Relaxed structures: Ti2VS2Se4

A uniaxial stress strained Ti2VS2Se4 along [1-100]. Positive strain is tensile. The atoms and the rest of the lattice relaxed, so that the only stress is the imposed one.

Ti2VS2Se4 (P3m1), -0.75% uniaxial strain along [1-100], spin-polarized, relaxed in PBE+D3(BJ) (GPAW):
{"group": "Cm", "cell": {"a": 5.83, "b": 3.395, "c": 17.308, "beta": 90.17}, "sites": [["S", "2a", 0.1666, 0.5, 0.0845], ["S", "2a", 0.3335, 0, 0.5806], ["Se", "2a", 0.1667, 0.5, 0.4242], ["Se", "2a", 0.1669, 0.5, 0.755], ["Se", "2a", 0.333, 0, 0.9161], ["Se", "2a", 0.3332, 0, 0.2393], ["Ti", "2a", 0.0001, 0, 0.6608], ["Ti", "2a", 0.5, 0.5, 0.3318], ["V", "2a", 0.4999, 0.5, 0.0077]]}

Ti2VS2Se4 (P3m1), +0.75% uniaxial strain along [1-100], spin-polarized, relaxed in PBE+D3(BJ) (GPAW):
{"group": "Cm", "cell": {"a": 5.918, "b": 3.387, "c": 17.235, "beta": 90.17}, "sites": [["S", "2a", 0.1668, 0.5, 0.5811], ["S", "2a", 0.3333, 0, 0.084], ["Se", "2a", 0.1663, 0.5, 0.916], ["Se", "2a", 0.1665, 0.5, 0.2393], ["Se", "2a", 0.3334, 0, 0.424], ["Se", "2a", 0.3336, 0, 0.7552], ["Ti", "2a", 0.0002, 0, 0.6611], ["Ti", "2a", 0.5, 0.5, 0.3317], ["V", "2a", 0.4999, 0.5, 0.0075]]}

Ti2VS2Se4 (P3m1), +1.5% uniaxial strain along [1-100], spin-polarized, relaxed in PBE+D3(BJ) (GPAW):
{"group": "Cm", "cell": {"a": 5.962, "b": 3.383, "c": 17.194, "beta": 90.33}, "sites": [["S", "2a", 0.167, 0.5, 0.5814], ["S", "2a", 0.3331, 0, 0.0838], ["Se", "2a", 0.1659, 0.5, 0.916], ["Se", "2a", 0.1664, 0.5, 0.2393], ["Se", "2a", 0.3334, 0, 0.4238], ["Se", "2a", 0.3338, 0, 0.7554], ["Ti", "2a", 0.0007, 0, 0.6612], ["Ti", "2a", 0.4999, 0.5, 0.3317], ["V", "2a", 0.4997, 0.5, 0.0074]]}

Ti2VS2Se4 (P3m1), +1.5% uniaxial strain along [1-100], other dimensions held, spin-polarized, relaxed in PBE+D3(BJ) (GPAW):
{"group": "Cm", "cell": {"a": 5.962, "b": 3.391, "c": 17.271, "beta": 90.0}, "sites": [["S", "2a", 0.1683, 0.5, 0.5817], ["S", "2a", 0.332, 0, 0.0835], ["Se", "2a", 0.167, 0.5, 0.9165], ["Se", "2a", 0.1675, 0.5, 0.2397], ["Se", "2a", 0.3321, 0, 0.4234], ["Se", "2a", 0.3328, 0, 0.7548], ["Ti", "2a", 0.0007, 0, 0.6611], ["Ti", "2a", 0.4999, 0.5, 0.3317], ["V", "2a", 0.4997, 0.5, 0.0076]]}
